Relaxed structures: Mn6AlBSb

In Mn6AlBSb, the spins of the Mn atoms were started parallel, alternating in sign from one plane of Mn to the next, or absent. Indices refer to the conventional cell of the ordered crystal (P-6). The atoms, the lattice and the sizes of the moments relaxed in each state.

Mn6AlBSb (P-6), spins ferromagnetic, relaxed in PBE (VASP):
{"group": "P-6", "cell": {"a": 6.59, "c": 3.018}, "sites": [["Al", "1d", "1/3", "2/3", 0.5], ["B", "1a", 0, 0, 0], ["Mn", "3j", 0.0163, 0.6554, 0], ["Mn", "3k", 0.001, 0.229, 0.5], ["Sb", "1f", "2/3", "1/3", 0.5]]}

Mn6AlBSb (P-6), spins alternating (0001) planes, relaxed in PBE (VASP):
{"group": "P-6", "cell": {"a": 6.624, "c": 2.983}, "sites": [["Al", "1d", "1/3", "2/3", 0.5], ["B", "1a", 0, 0, 0], ["Mn", "3j", 0.0191, 0.3717, 0], ["Mn", "3k", 0.0013, 0.775, 0.5], ["Sb", "1f", "2/3", "1/3", 0.5]]}

Mn6AlBSb (P-6), no spin, relaxed in PBE (VASP):
{"group": "P-6", "cell": {"a": 6.596, "c": 2.833}, "sites": [["Al", "1d", "1/3", "2/3", 0.5], ["B", "1a", 0, 0, 0], ["Mn", "3j", 0.0182, 0.6568, 0], ["Mn", "3k", 0.0031, 0.2365, 0.5], ["Sb", "1f", "2/3", "1/3", 0.5]]}
